Computed properties of Hf3ZrCN3 (Pm-3m)

The starting structure is a calculated one, made by putting other elements into a structure from the Materials Project or the Crystallography Open Database and relaxing it with the learned potential PET-OMat.

The geometry is from r2SCAN (our DFT code, 500 eV cutoff) under symmetry constraints. Values from the hybrid HSE06 (our DFT code), PBEsol (our DFT code) and the machine-learned potential SevenNet-l3i5 follow a separate relaxation.

Computing times, on virtual CPUs of a shared AMD EPYC server
Method | k-points | One run
r2SCAN (our DFT code) | 9×9×9 | 38 s on 1 CPU
r2SCAN (VASP) | 9×9×9 | not given
PBEsol (our DFT code) | 9×9×9 | 25 s on 1 CPU
r2SCAN+SOC (our DFT code) | 9×9×9 | 59 s on 1 CPU
OFR2 (VASP) | 9×9×9 | not given
HSE06 (our DFT code) | 7×7×7 | 30 s on 6 CPUs
SevenNet-l3i5 | n/a | under 1 s on 1 CPU
One run is the wall time to compute the 8-atom cell from scratch, at fixed geometry with those k-points, plus any analysis of its bands, orbitals and charges, which differs between methods.

The formation energy's elemental references include diamond-cubic C. HSE06 tends to make a metal's bands too wide and its moments too large, so a GGA is often nearer to measurement. The density of states is a broadened average over interpolated bands, and can be 20% or more from the value at the Fermi level itself.

Property | r2SCAN | HSE06 | PBEsol | SevenNet-l3i5
Formation energy (eV/atom) | −1.758 | −1.666 | −1.712 | −1.626
Volume per atom (Å³) | 11.93 | 11.86 | 11.71 | 12.03
Bulk modulus (GPa) | n/a | n/a | 273 | 261
Density of states at E_F (states/eV per atom) | 0.27 | 0.21 | 0.27 | n/a
Shear modulus (GPa) | n/a | n/a | 180 | 134
Debye temperature from elasticity (K) | n/a | n/a | 561 | 490
Highest phonon at Γ (cm⁻¹) | n/a | n/a | 573 | 539

It has no band gap in r2SCAN, and the states at the Fermi level are mainly Hf d and Zr d. It has none in HSE06 either.

At 0 K, PBEsol finds an imaginary vibration in a supercell of 216 atoms, which may only come from too few k-points.

data_Hf3ZrCN3
_symmetry_space_group_name_H-M 'Pm-3m'
_symmetry_Int_Tables_number 221
_cell_length_a 4.569
_cell_length_b 4.569
_cell_length_c 4.569
_cell_angle_alpha 90
_cell_angle_beta 90
_cell_angle_gamma 90
loop_
_atom_site_label
_atom_site_fract_x
_atom_site_fract_y
_atom_site_fract_z
C1 0.5 0.5 0.5
N1 0 0 0.5
Zr1 0 0 0
Hf1 0 0.5 0.5